Relaxed structures: Al3PAsSb

In Al3PAsSb, every Al atom was replaced by Ga or In. Each began in the structure of Al3PAsSb, and the atoms and the lattice relaxed within its symmetry.

Al3PAsSb (P3m1), relaxed in PBEsol+D3(BJ) (GPAW):
{"group": "P3m1", "cell": {"a": 4.037, "c": 9.931}, "sites": [["Al", "1a", 0, 0, 0.9855], ["Al", "1b", "1/3", "2/3", 0.3555], ["Al", "1c", "2/3", "1/3", 0.6605], ["As", "1c", "2/3", "1/3", 0.9067], ["P", "1b", "1/3", "2/3", 0.5925], ["Sb", "1a", 0, 0, 0.2494]]}

Al3PAsSb (P3m1), relaxed in rev-vdW-DF2 (CP2K):
{"group": "P3m1", "cell": {"a": 4.105, "c": 10.092}, "sites": [["Al", "1a", 0, 0, 0.9856], ["Al", "1b", "1/3", "2/3", 0.3556], ["Al", "1c", "2/3", "1/3", 0.6604], ["As", "1c", "2/3", "1/3", 0.9063], ["P", "1b", "1/3", "2/3", 0.5915], ["Sb", "1a", 0, 0, 0.2506]]}

Ga3PAsSb (P3m1), relaxed in PBEsol+D3(BJ) (GPAW):
{"group": "P3m1", "cell": {"a": 4.035, "c": 9.911}, "sites": [["As", "1c", "2/3", "1/3", 0.9075], ["Ga", "1a", 0, 0, 0.9874], ["Ga", "1b", "1/3", "2/3", 0.3533], ["Ga", "1c", "2/3", "1/3", 0.6605], ["P", "1b", "1/3", "2/3", 0.5905], ["Sb", "1a", 0, 0, 0.2507]]}

In3PAsSb (P3m1), relaxed in PBEsol+D3(BJ) (GPAW):
{"group": "P3m1", "cell": {"a": 4.297, "c": 10.569}, "sites": [["As", "1c", "2/3", "1/3", 0.9076], ["In", "1a", 0, 0, 0.9874], ["In", "1b", "1/3", "2/3", 0.3536], ["In", "1c", "2/3", "1/3", 0.6605], ["P", "1b", "1/3", "2/3", 0.5915], ["Sb", "1a", 0, 0, 0.2495]]}

In3PAsSb (P3m1), relaxed in rev-vdW-DF2 (CP2K):
{"group": "P3m1", "cell": {"a": 4.422, "c": 10.868}, "sites": [["As", "1c", "2/3", "1/3", 0.907], ["In", "1a", 0, 0, 0.9869], ["In", "1b", "1/3", "2/3", 0.3544], ["In", "1c", "2/3", "1/3", 0.6599], ["P", "1b", "1/3", "2/3", 0.5915], ["Sb", "1a", 0, 0, 0.2503]]}

Ga3PAsSb (P3m1), held on the lattice of Al3PAsSb, relaxed in PBEsol (VASP):
{"group": "P3m1", "cell": {"a": 4.077, "c": 10.027}, "sites": [["As", "1c", "2/3", "1/3", 0.9069], ["Ga", "1a", 0, 0, 0.9868], ["Ga", "1b", "1/3", "2/3", 0.3548], ["Ga", "1c", "2/3", "1/3", 0.6601], ["P", "1b", "1/3", "2/3", 0.5899], ["Sb", "1a", 0, 0, 0.2515]]}

Ga3PAsSb (P3m1), held on the lattice of Al3PAsSb, relaxed in PBEsol+D3(BJ) (GPAW):
{"group": "P3m1", "cell": {"a": 4.037, "c": 9.93}, "sites": [["As", "1c", "2/3", "1/3", 0.9074], ["Ga", "1a", 0, 0, 0.9875], ["Ga", "1b", "1/3", "2/3", 0.3533], ["Ga", "1c", "2/3", "1/3", 0.6606], ["P", "1b", "1/3", "2/3", 0.5904], ["Sb", "1a", 0, 0, 0.2507]]}
